Relaxed structures: ZrSiC2

Hydrostatic pressure was applied to ZrSiC2. The atoms and the lattice relaxed at each pressure.

ZrSiC2 (P3m1), unstable to distortion according to a learned potential, relaxed in PBEsol (VASP):
{"group": "P3m1", "cell": {"a": 3.298, "c": 39.073}, "sites": [["C", "1a", 0, 0, 0.1955], ["C", "1a", 0, 0, 0.4988], ["C", "1a", 0, 0, 0.6252], ["C", "1a", 0, 0, 0.8952], ["C", "1b", "1/3", "2/3", 0.0372], ["C", "1b", "1/3", "2/3", 0.2752], ["C", "1b", "1/3", "2/3", 0.4179], ["C", "1b", "1/3", "2/3", 0.6885], ["C", "1b", "1/3", "2/3", 0.832], ["C", "1c", "2/3", "1/3", 0.1159], ["C", "1c", "2/3", "1/3", 0.3552], ["C", "1c", "2/3", "1/3", 0.5621], ["C", "1c", "2/3", "1/3", 0.7691], ["C", "1c", "2/3", "1/3", 0.976], ["Si", "1a", 0, 0, 0.5764], ["Si", "1a", 0, 0, 0.8469], ["Si", "1b", "1/3", "2/3", 0.3693], ["Si", "1b", "1/3", "2/3", 0.6402], ["Si", "1b", "1/3", "2/3", 0.783], ["Si", "1b", "1/3", "2/3", 0.9899], ["Si", "1c", "2/3", "1/3", 0.5129], ["Zr", "1a", 0, 0, 0.1393], ["Zr", "1a", 0, 0, 0.4414], ["Zr", "1b", "1/3", "2/3", 0.2189], ["Zr", "1c", "2/3", "1/3", 0.06], ["Zr", "1c", "2/3", "1/3", 0.2977], ["Zr", "1c", "2/3", "1/3", 0.7119], ["Zr", "1c", "2/3", "1/3", 0.9185]]}

ZrSiC2 (P3m1), at 3 GPa, relaxed in PBEsol (VASP):
{"group": "P3m1", "cell": {"a": 3.277, "c": 38.898}, "sites": [["C", "1a", 0, 0, 0.1955], ["C", "1a", 0, 0, 0.4989], ["C", "1a", 0, 0, 0.6252], ["C", "1a", 0, 0, 0.8949], ["C", "1b", "1/3", "2/3", 0.037], ["C", "1b", "1/3", "2/3", 0.2753], ["C", "1b", "1/3", "2/3", 0.4179], ["C", "1b", "1/3", "2/3", 0.6883], ["C", "1b", "1/3", "2/3", 0.8319], ["C", "1c", "2/3", "1/3", 0.1158], ["C", "1c", "2/3", "1/3", 0.3554], ["C", "1c", "2/3", "1/3", 0.5621], ["C", "1c", "2/3", "1/3", 0.7691], ["C", "1c", "2/3", "1/3", 0.9759], ["Si", "1a", 0, 0, 0.5763], ["Si", "1a", 0, 0, 0.8467], ["Si", "1b", "1/3", "2/3", 0.3693], ["Si", "1b", "1/3", "2/3", 0.6401], ["Si", "1b", "1/3", "2/3", 0.7829], ["Si", "1b", "1/3", "2/3", 0.9897], ["Si", "1c", "2/3", "1/3", 0.513], ["Zr", "1a", 0, 0, 0.1394], ["Zr", "1a", 0, 0, 0.4416], ["Zr", "1b", "1/3", "2/3", 0.2191], ["Zr", "1c", "2/3", "1/3", 0.06], ["Zr", "1c", "2/3", "1/3", 0.298], ["Zr", "1c", "2/3", "1/3", 0.712], ["Zr", "1c", "2/3", "1/3", 0.9184]]}

ZrSiC2 (P3m1), at 6 GPa, relaxed in PBEsol (VASP):
{"group": "P3m1", "cell": {"a": 3.257, "c": 38.734}, "sites": [["C", "1a", 0, 0, 0.1955], ["C", "1a", 0, 0, 0.4991], ["C", "1a", 0, 0, 0.6252], ["C", "1a", 0, 0, 0.8947], ["C", "1b", "1/3", "2/3", 0.0368], ["C", "1b", "1/3", "2/3", 0.2754], ["C", "1b", "1/3", "2/3", 0.4179], ["C", "1b", "1/3", "2/3", 0.6882], ["C", "1b", "1/3", "2/3", 0.8318], ["C", "1c", "2/3", "1/3", 0.1158], ["C", "1c", "2/3", "1/3", 0.3556], ["C", "1c", "2/3", "1/3", 0.5622], ["C", "1c", "2/3", "1/3", 0.7691], ["C", "1c", "2/3", "1/3", 0.9758], ["Si", "1a", 0, 0, 0.5763], ["Si", "1a", 0, 0, 0.8466], ["Si", "1b", "1/3", "2/3", 0.3694], ["Si", "1b", "1/3", "2/3", 0.64], ["Si", "1b", "1/3", "2/3", 0.7828], ["Si", "1b", "1/3", "2/3", 0.9895], ["Si", "1c", "2/3", "1/3", 0.513], ["Zr", "1a", 0, 0, 0.1395], ["Zr", "1a", 0, 0, 0.4418], ["Zr", "1b", "1/3", "2/3", 0.2193], ["Zr", "1c", "2/3", "1/3", 0.06], ["Zr", "1c", "2/3", "1/3", 0.2982], ["Zr", "1c", "2/3", "1/3", 0.712], ["Zr", "1c", "2/3", "1/3", 0.9184]]}

ZrSiC2 (P3m1), at 9 GPa, relaxed in PBEsol (VASP):
{"group": "P3m1", "cell": {"a": 3.239, "c": 38.582}, "sites": [["C", "1a", 0, 0, 0.1955], ["C", "1a", 0, 0, 0.4993], ["C", "1a", 0, 0, 0.6252], ["C", "1a", 0, 0, 0.8945], ["C", "1b", "1/3", "2/3", 0.0366], ["C", "1b", "1/3", "2/3", 0.2755], ["C", "1b", "1/3", "2/3", 0.418], ["C", "1b", "1/3", "2/3", 0.6881], ["C", "1b", "1/3", "2/3", 0.8317], ["C", "1c", "2/3", "1/3", 0.1157], ["C", "1c", "2/3", "1/3", 0.3558], ["C", "1c", "2/3", "1/3", 0.5622], ["C", "1c", "2/3", "1/3", 0.7691], ["C", "1c", "2/3", "1/3", 0.9757], ["Si", "1a", 0, 0, 0.5763], ["Si", "1a", 0, 0, 0.8464], ["Si", "1b", "1/3", "2/3", 0.3694], ["Si", "1b", "1/3", "2/3", 0.6399], ["Si", "1b", "1/3", "2/3", 0.7827], ["Si", "1b", "1/3", "2/3", 0.9893], ["Si", "1c", "2/3", "1/3", 0.5131], ["Zr", "1a", 0, 0, 0.1396], ["Zr", "1a", 0, 0, 0.442], ["Zr", "1b", "1/3", "2/3", 0.2195], ["Zr", "1c", "2/3", "1/3", 0.06], ["Zr", "1c", "2/3", "1/3", 0.2985], ["Zr", "1c", "2/3", "1/3", 0.7121], ["Zr", "1c", "2/3", "1/3", 0.9184]]}
